CuZnO2 (R-3m)

CuZnO2 was modelled from MgZnO2 (R3m; itself made from ZnO by substitution) by replacing Mg by Cu, then relaxing it anew from a structure of space group R-3m.

How was it computed?
We optimised the atoms and lattice with plane-wave PBEsol in VASP, keeping the symmetry. For comparison we relaxed it with the machine-learned potential SevenNet-l3i5.

Computing times, on virtual CPUs of a shared server
Method | k-points | One run
PBEsol (VASP) | 14×14×14 | 2 min on 2 CPUs
SevenNet-l3i5 | n/a | under 1 s on 1 CPU
One run is the wall time to compute the 4-atom cell from scratch, at fixed geometry with those k-points, plus any analysis of its bands, orbitals and charges, which differs between methods.

A machine-learned potential finds that this structure, once disturbed, distorts and gains at least 85 meV per atom. The density of states is a broadened average over interpolated bands, and can be 20% or more from the value at the Fermi level itself. PBEsol often misses the gap of magnetic compounds like this one. The Fermi velocity is from interpolated bands, which at times puts it 10 to 20% too low. Bulk CuZnO2 (R-3m) was computed with parallel spins. At its relaxed geometry under PBEsol, the lower of two antiparallel starts ends within 15 meV per magnetic atom, so the true order is left open.

Where are the atoms?
The crystal is trigonal (R-3m). Its primitive cell in POSCAR format:
CuZnO2
1.0
-3.0007 0 0
1.5003 -2.5987 0
1.5003 0.8662 4.8857
O Cu Zn
2 1 1
Direct
0.4999 0.2499 0.7498
0.5001 0.7501 0.2502
0 0 0
0 0.5 0.5

What is known of its stability?
At 0 K, PBEsol finds it unstable, with imaginary vibration at the zone centre (down to 99i cm⁻¹). In PBEsol another structure, of space group R3m, lies 68 meV/atom lower.

What does the calculation predict?
Property | PBEsol | SevenNet-l3i5
Formation energy (eV/atom) | −0.875 | −0.795
Spin moment per atom (μB) | 0.25 | n/a
Volume per atom (Å³) | 9.52 | 9.91
Density of states at E_F (states/eV per atom) | 0.56 | n/a
Highest phonon at Γ (cm⁻¹) | 448 | 435
Mean Fermi velocity (10⁵ m/s) | 2.4 | n/a

It has no band gap in PBEsol, and the states at the Fermi level are mainly Cu d and O p.